Relaxed structures: MnPtSb

In MnPtSb, one Sb atom in 8 was replaced by Ge, Sn or Pb. All runs used one cell of 24 atoms, in which the atoms and the lattice relaxed.

MnPtSb (F-43m), spin-polarized, relaxed in LAK (VASP):
{"group": "F-43m", "cell": {"a": 6.293}, "sites": [["Mn", "4b", 0, 0, 0.5], ["Pt", "4c", 0.25, 0.25, 0.25], ["Sb", "4a", 0, 0, 0]]}

Ge substituting for Sb in MnPtSb (F-43m), 1 in 8, spin-polarized, relaxed in PBE (VASP):
{"group": "F-43m", "cell": {"a": 12.382}, "sites": [["Ge", "4a", 0, 0, 0], ["Mn", "4c", 0.25, 0.25, 0.25], ["Mn", "4d", 0.25, 0.25, 0.75], ["Mn", "24f", 0, 0, 0.2468], ["Pt", "16e", 0.1216, 0.1216, 0.8784], ["Pt", "16e", 0.125, 0.125, 0.375], ["Sb", "4b", 0, 0, 0.5], ["Sb", "24g", 0.0008, 0.25, 0.75]]}

Ge substituting for Sb in MnPtSb (F-43m), 1 in 8, spin-polarized, relaxed in LAK (VASP):
{"group": "F-43m", "cell": {"a": 12.522}, "sites": [["Ge", "4a", 0, 0, 0], ["Mn", "4c", 0.25, 0.25, 0.25], ["Mn", "4d", 0.25, 0.25, 0.75], ["Mn", "24f", 0, 0, 0.2467], ["Pt", "16e", 0.1223, 0.1223, 0.8777], ["Pt", "16e", 0.1248, 0.1248, 0.3752], ["Sb", "4b", 0, 0, 0.5], ["Sb", "24g", 0.0001, 0.25, 0.75]]}

Sn substituting for Sb in MnPtSb (F-43m), 1 in 8, spin-polarized, relaxed in PBE (VASP):
{"group": "F-43m", "cell": {"a": 12.441}, "sites": [["Mn", "4c", 0.25, 0.25, 0.25], ["Mn", "4d", 0.25, 0.25, 0.75], ["Mn", "24f", 0, 0, 0.248], ["Pt", "16e", 0.1248, 0.1248, 0.3752], ["Pt", "16e", 0.1259, 0.1259, 0.8741], ["Sb", "4b", 0, 0, 0.5], ["Sb", "24g", 0.0004, 0.25, 0.25], ["Sn", "4a", 0, 0, 0]]}

Sn substituting for Sb in MnPtSb (F-43m), 1 in 8, spin-polarized, relaxed in LAK (VASP):
{"group": "F-43m", "cell": {"a": 12.582}, "sites": [["Mn", "4c", 0.25, 0.25, 0.25], ["Mn", "4d", 0.25, 0.25, 0.75], ["Mn", "24f", 0, 0, 0.2487], ["Pt", "16e", 0.1249, 0.1249, 0.3751], ["Pt", "16e", 0.1257, 0.1257, 0.8743], ["Sb", "4b", 0, 0, 0.5], ["Sb", "24g", 0.0005, 0.25, 0.25], ["Sn", "4a", 0, 0, 0]]}

Pb substituting for Sb in MnPtSb (F-43m), 1 in 8, spin-polarized, relaxed in PBE (VASP):
{"group": "F-43m", "cell": {"a": 12.481}, "sites": [["Mn", "4c", 0.25, 0.25, 0.25], ["Mn", "4d", 0.25, 0.25, 0.75], ["Mn", "24f", 0, 0, 0.2492], ["Pb", "4a", 0, 0, 0], ["Pt", "16e", 0.1247, 0.1247, 0.3753], ["Pt", "16e", 0.1284, 0.1284, 0.8716], ["Sb", "4b", 0, 0, 0.5], ["Sb", "24g", 0.0011, 0.25, 0.25]]}

Pb substituting for Sb in MnPtSb (F-43m), 1 in 8, spin-polarized, relaxed in LAK (VASP):
{"group": "F-43m", "cell": {"a": 12.628}, "sites": [["Mn", "4c", 0.25, 0.25, 0.25], ["Mn", "4d", 0.25, 0.25, 0.75], ["Mn", "24f", 0, 0, 0.2504], ["Pb", "4a", 0, 0, 0], ["Pt", "16e", 0.1248, 0.1248, 0.3752], ["Pt", "16e", 0.1286, 0.1286, 0.8714], ["Sb", "4b", 0, 0, 0.5], ["Sb", "24g", 0.0013, 0.25, 0.25]]}
